Relaxed structures: Ti2Pt2Se5Te3

In Ti2Pt2Se5Te3, one Te atom in 9 (site 2 of 3) was replaced by Sb, I or Bi. All runs used one cell of 36 atoms, in which the atoms and the lattice relaxed.

Ti2Pt2Se5Te3 (P3m1), spin-polarized, relaxed in rVV10:
{"group": "P3m1", "cell": {"a": 3.843, "c": 22.91}, "sites": [["Pt", "1a", 0, 0, 0.5059], ["Pt", "1a", 0, 0, 0.746], ["Se", "1b", "1/3", "2/3", 0.1913], ["Se", "1c", "2/3", "1/3", 0.0632], ["Se", "1c", "2/3", "1/3", 0.3174], ["Se", "1c", "2/3", "1/3", 0.5648], ["Se", "1c", "2/3", "1/3", 0.8052], ["Te", "1b", "1/3", "2/3", 0.4404], ["Te", "1b", "1/3", "2/3", 0.6811], ["Te", "1b", "1/3", "2/3", 0.9267], ["Ti", "1a", 0, 0, 0.0047], ["Ti", "1a", 0, 0, 0.2533]]}

Ti2Pt2Se5Te3 (P3m1), spin-polarized, relaxed in r2SCAN+D3(BJ):
{"group": "P3m1", "cell": {"a": 3.768, "c": 22.955}, "sites": [["Pt", "1a", 0, 0, 0.507], ["Pt", "1a", 0, 0, 0.7439], ["Se", "1b", "1/3", "2/3", 0.0629], ["Se", "1b", "1/3", "2/3", 0.317], ["Se", "1b", "1/3", "2/3", 0.5644], ["Se", "1b", "1/3", "2/3", 0.8018], ["Se", "1c", "2/3", "1/3", 0.1925], ["Te", "1c", "2/3", "1/3", 0.443], ["Te", "1c", "2/3", "1/3", 0.6809], ["Te", "1c", "2/3", "1/3", 0.9279], ["Ti", "1a", 0, 0, 0.0048], ["Ti", "1a", 0, 0, 0.254]]}

Sb substituting for Te (site 2 of 3) in Ti2Pt2Se5Te3 (P3m1), 1 in 9, spin-polarized, relaxed in rVV10:
{"group": "P31m", "cell": {"a": 6.658, "c": 22.818}, "sites": [["Pt", "3c", 0, 0.667, 0.4922], ["Pt", "3c", 0, 0.6679, 0.2546], ["Sb", "1a", 0, 0, 0.3205], ["Se", "1a", 0, 0, 0.8091], ["Se", "2b", "1/3", "2/3", 0.8091], ["Se", "3c", 0, 0.3246, 0.1951], ["Se", "3c", 0, 0.3313, 0.4328], ["Se", "3c", 0, 0.3332, 0.6824], ["Se", "3c", 0, 0.3338, 0.938], ["Te", "1a", 0, 0, 0.0747], ["Te", "1a", 0, 0, 0.5583], ["Te", "2b", "1/3", "2/3", 0.075], ["Te", "2b", "1/3", "2/3", 0.3192], ["Te", "2b", "1/3", "2/3", 0.5579], ["Ti", "3c", 0, 0.6666, 0.7468], ["Ti", "3c", 0, 0.6669, 0.9965]]}

Sb substituting for Te (site 2 of 3) in Ti2Pt2Se5Te3 (P3m1), 1 in 9, spin-polarized, relaxed in r2SCAN+D3(BJ):
{"group": "P31m", "cell": {"a": 6.534, "c": 22.627}, "sites": [["Pt", "3c", 0, 0.667, 0.489], ["Pt", "3c", 0, 0.6672, 0.2565], ["Sb", "1a", 0, 0, 0.3208], ["Se", "1a", 0, 0, 0.8086], ["Se", "2b", "1/3", "2/3", 0.8086], ["Se", "3c", 0, 0.3246, 0.198], ["Se", "3c", 0, 0.3307, 0.4308], ["Se", "3c", 0, 0.3332, 0.6824], ["Se", "3c", 0, 0.3338, 0.9397], ["Te", "1a", 0, 0, 0.076], ["Te", "1a", 0, 0, 0.5542], ["Te", "2b", "1/3", "2/3", 0.0764], ["Te", "2b", "1/3", "2/3", 0.3197], ["Te", "2b", "1/3", "2/3", 0.5538], ["Ti", "3c", 0, 0.6666, 0.7462], ["Ti", "3c", 0, 0.6671, 0.9984]]}

I substituting for Te (site 2 of 3) in Ti2Pt2Se5Te3 (P3m1), 1 in 9, spin-polarized, relaxed in rVV10:
{"group": "P31m", "cell": {"a": 6.633, "c": 23.332}, "sites": [["I", "1a", 0, 0, 0.3223], ["Pt", "3c", 0, 0.6654, 0.2478], ["Pt", "3c", 0, 0.6667, 0.498], ["Se", "1a", 0, 0, 0.8101], ["Se", "2b", "1/3", "2/3", 0.8101], ["Se", "3c", 0, 0.3314, 0.9364], ["Se", "3c", 0, 0.3334, 0.6857], ["Se", "3c", 0, 0.3355, 0.4394], ["Se", "3c", 0, 0.3357, 0.1905], ["Te", "1a", 0, 0, 0.0725], ["Te", "1a", 0, 0, 0.5627], ["Te", "2b", "1/3", "2/3", 0.0702], ["Te", "2b", "1/3", "2/3", 0.3128], ["Te", "2b", "1/3", "2/3", 0.5623], ["Ti", "3c", 0, 0.6632, 0.994], ["Ti", "3c", 0, 0.6666, 0.7488]]}

I substituting for Te (site 2 of 3) in Ti2Pt2Se5Te3 (P3m1), 1 in 9, spin-polarized, relaxed in r2SCAN+D3(BJ):
{"group": "P31m", "cell": {"a": 6.497, "c": 23.464}, "sites": [["I", "1a", 0, 0, 0.3192], ["Pt", "3c", 0, 0.6663, 0.2466], ["Pt", "3c", 0, 0.6667, 0.4987], ["Se", "1a", 0, 0, 0.81], ["Se", "2b", "1/3", "2/3", 0.8101], ["Se", "3c", 0, 0.3319, 0.9369], ["Se", "3c", 0, 0.3334, 0.6877], ["Se", "3c", 0, 0.3348, 0.4416], ["Se", "3c", 0, 0.3375, 0.1909], ["Te", "1a", 0, 0, 0.071], ["Te", "1a", 0, 0, 0.5615], ["Te", "2b", "1/3", "2/3", 0.0689], ["Te", "2b", "1/3", "2/3", 0.3099], ["Te", "2b", "1/3", "2/3", 0.5613], ["Ti", "3c", 0, 0.6642, 0.9941], ["Ti", "3c", 0, 0.6666, 0.7494]]}

Bi substituting for Te (site 2 of 3) in Ti2Pt2Se5Te3 (P3m1), 1 in 9, spin-polarized, relaxed in rVV10:
{"group": "P31m", "cell": {"a": 6.661, "c": 22.902}, "sites": [["Bi", "1a", 0, 0, 0.3244], ["Pt", "3c", 0, 0.666, 0.2519], ["Pt", "3c", 0, 0.6676, 0.494], ["Se", "1a", 0, 0, 0.8092], ["Se", "2b", "1/3", "2/3", 0.8092], ["Se", "3c", 0, 0.3224, 0.1931], ["Se", "3c", 0, 0.3321, 0.4348], ["Se", "3c", 0, 0.3331, 0.683], ["Se", "3c", 0, 0.3334, 0.9378], ["Te", "1a", 0, 0, 0.0741], ["Te", "1a", 0, 0, 0.5598], ["Te", "2b", "1/3", "2/3", 0.0741], ["Te", "2b", "1/3", "2/3", 0.3168], ["Te", "2b", "1/3", "2/3", 0.5593], ["Ti", "3c", 0, 0.6662, 0.996], ["Ti", "3c", 0, 0.6667, 0.7472]]}

Bi substituting for Te (site 2 of 3) in Ti2Pt2Se5Te3 (P3m1), 1 in 9, spin-polarized, relaxed in r2SCAN+D3(BJ):
{"group": "P31m", "cell": {"a": 6.539, "c": 22.719}, "sites": [["Bi", "1a", 0, 0, 0.3234], ["Pt", "3c", 0, 0.6653, 0.2528], ["Pt", "3c", 0, 0.6675, 0.4915], ["Se", "1a", 0, 0, 0.809], ["Se", "2b", "1/3", "2/3", 0.809], ["Se", "3c", 0, 0.3222, 0.195], ["Se", "3c", 0, 0.3319, 0.4335], ["Se", "3c", 0, 0.3332, 0.6834], ["Se", "3c", 0, 0.3335, 0.9397], ["Te", "1a", 0, 0, 0.0755], ["Te", "1a", 0, 0, 0.5563], ["Te", "2b", "1/3", "2/3", 0.0755], ["Te", "2b", "1/3", "2/3", 0.3163], ["Te", "2b", "1/3", "2/3", 0.5558], ["Ti", "3c", 0, 0.6664, 0.998], ["Ti", "3c", 0, 0.6667, 0.7469]]}
